Tetragonal La2CuZnN from first principles

La2CuZnN was built from La2MnZnN (P4/mmm) by replacing Mn by Cu.

Method
The geometry is from r2SCAN (our DFT code, 500 eV cutoff) under symmetry constraints. Single-point runs followed with PBEsol+SOC (VASP). Values from the hybrid HSE06 (our DFT code) and PBEsol (our DFT code) follow a separate relaxation.

Computing times, on virtual CPUs of a shared AMD EPYC server
Method | k-points | One run
r2SCAN (our DFT code) | 6×6×6 | 53 s on 1 CPU
PBEsol (our DFT code) | 6×6×6 | 33 s on 1 CPU
PBEsol+SOC (VASP) | 6×6×6 | not given
LAK (VASP) | 6×6×6 | not given
v2-sregTM (VASP) | 6×6×6 | not given
HSE06 (our DFT code) | 6×6×6 | 49 s on 8 CPUs
One run is the wall time to compute the 10-atom cell from scratch, at fixed geometry with those k-points, plus any analysis of its bands, orbitals and charges, which differs between methods.

HSE06 tends to make a metal's bands too wide and its moments too large, so a GGA is often nearer to measurement. The density of states is a broadened average over interpolated bands, and can be 20% or more from the value at the Fermi level itself.

Structure
The crystal is tetragonal (P4/mmm). Its 10-atom cell in POSCAR format:
La2CuZnN
1.0
-5.2191 0 -3.8219
0 -5.2191 3.8219
-5.2191 0 3.8219
N Cu Zn La
2 2 2 4
Direct
0.75 0 0.25
0.25 0 0.75
0 0 0
0.5 0 0.5
0.5 0.5 0
0 0.5 0.5
0.5 0.5 0.5
0.5 0 0
0 0.5 0
0 0 0.5

Stability
At 0 K, r2SCAN finds it unstable, with imaginary vibration at the zone centre (down to 103i cm⁻¹).

Properties
Formation energy (eV/atom): r2SCAN gives −0.585, HSE06 gives −0.526, PBEsol gives −0.531
Volume per atom (Å³): r2SCAN gives 20.82, HSE06 gives 21.00, PBEsol gives 20.04
Bulk modulus (GPa): HSE06 gives 80, PBEsol gives 88
Density of states within 0.4 eV of E_F (states/eV per atom): r2SCAN gives 0.57, HSE06 gives 0.48, PBEsol gives 0.62, PBEsol+SOC gives 0.64
Shear modulus (GPa): HSE06 gives 45, PBEsol gives 46
Debye temperature from elasticity (K): HSE06 gives 311, PBEsol gives 313

It has no band gap in r2SCAN, and the states at the Fermi level are mainly La d. It has none in HSE06 either. PBEsol in the program GPAW has no result, as it didn't converge within the allowed steps. rMGGAC in the program VASP has no result, as it failed a test of convergence.